Relaxed structures: Co2GaAl2

In Co2GaAl2, one Al atom in 12 (6-fold site) was replaced by Si, Cu or Zn. All runs used one cell of 30 atoms, in which the atoms and the lattice relaxed.

Si substituting for Al (6-fold site) in Co2GaAl2 (P3m1), 1 in 12, relaxed in PBEsol (VASP):
{"group": "P31m", "cell": {"a": 6.858, "c": 9.678}, "sites": [["Al", "1a", 0, 0, 0.5022], ["Al", "2b", "1/3", "2/3", 0.0022], ["Al", "2b", "1/3", "2/3", 0.5003], ["Al", "3c", 0, 0.3309, 0.3218], ["Al", "3c", 0, 0.337, 0.8208], ["Co", "3c", 0, 0.3226, 0.0688], ["Co", "3c", 0, 0.334, 0.5705], ["Co", "3c", 0, 0.6663, 0.4289], ["Co", "3c", 0, 0.6738, 0.9305], ["Ga", "3c", 0, 0.6607, 0.1801], ["Ga", "3c", 0, 0.6681, 0.6789], ["Si", "1a", 0, 0, 0.9921]]}

Cu substituting for Al (6-fold site) in Co2GaAl2 (P3m1), 1 in 12, relaxed in PBEsol (VASP):
{"group": "P31m", "cell": {"a": 6.884, "c": 9.638}, "sites": [["Al", "1a", 0, 0, 0.5017], ["Al", "2b", "1/3", "2/3", 0.0026], ["Al", "2b", "1/3", "2/3", 0.5005], ["Al", "3c", 0, 0.3261, 0.8223], ["Al", "3c", 0, 0.3354, 0.3217], ["Co", "3c", 0, 0.3315, 0.0692], ["Co", "3c", 0, 0.3328, 0.5706], ["Co", "3c", 0, 0.6634, 0.9303], ["Co", "3c", 0, 0.667, 0.4284], ["Cu", "1a", 0, 0, 0.9925], ["Ga", "3c", 0, 0.6633, 0.6791], ["Ga", "3c", 0, 0.6713, 0.1783]]}

Zn substituting for Al (6-fold site) in Co2GaAl2 (P3m1), 1 in 12, relaxed in PBEsol (VASP):
{"group": "P31m", "cell": {"a": 6.896, "c": 9.645}, "sites": [["Al", "1a", 0, 0, 0.5011], ["Al", "2b", "1/3", "2/3", 0.002], ["Al", "2b", "1/3", "2/3", 0.5006], ["Al", "3c", 0, 0.3326, 0.8216], ["Al", "3c", 0, 0.334, 0.3217], ["Co", "3c", 0, 0.3326, 0.0696], ["Co", "3c", 0, 0.333, 0.5701], ["Co", "3c", 0, 0.6644, 0.9299], ["Co", "3c", 0, 0.6669, 0.429], ["Ga", "3c", 0, 0.6659, 0.679], ["Ga", "3c", 0, 0.667, 0.1789], ["Zn", "1a", 0, 0, 0.9945]]}
